Crystal record: HfTaNb2N4 (Pmm2)

The starting structure is that of NbN (P6_3/mmc), with 1/4 of the Nb replaced by Hf and 1/4 of the Nb replaced by Ta in one ordered arrangement.

Method
Structure relaxed by LDA in the program VASP. Relaxed separately: the machine-learned potential PET-OMat-S.

Computing times, on virtual CPUs of a shared server
Method | k-points | One run
LDA (VASP) | 13×7×8 | 3.4 min on 1 CPU
PET-OMat-S | n/a | under 1 s on 1 CPU
One run is the wall time to compute the 8-atom cell from scratch, at fixed geometry with those k-points, plus any analysis of its bands, orbitals and charges, which differs between methods.

The density of states is a broadened average over interpolated bands, and can be 20% or more from the value at the Fermi level itself.

Structure
The crystal is orthorhombic (Pmm2). Its primitive cell in extended XYZ format, in Å:
8
Lattice="2.9748 0 0 0 5.465 0 0 0 5.1561" pbc="T T T"
N 0 1.335 0.016
N 0 4.13 0.016
N 1.487 1.347 2.559
N 1.487 4.118 2.559
Nb 0 0 3.429
Nb 0 2.733 1.729
Hf 1.487 2.733 4.292
Ta 1.487 0 0.869

Properties
Property | Method and value
Formation energy (eV/atom) | LDA gives −1.702, PET-OMat-S gives −1.263
Volume per atom (Å³) | LDA gives 10.48, PET-OMat-S gives 11.04
Bulk modulus (GPa) | PET-OMat-S gives 315
Density of states at E_F (states/eV per atom) | LDA gives 0.34

It has no band gap in LDA.

Stability
At 0 K, PET-OMat-S finds no imaginary vibration in a supercell of 32 atoms.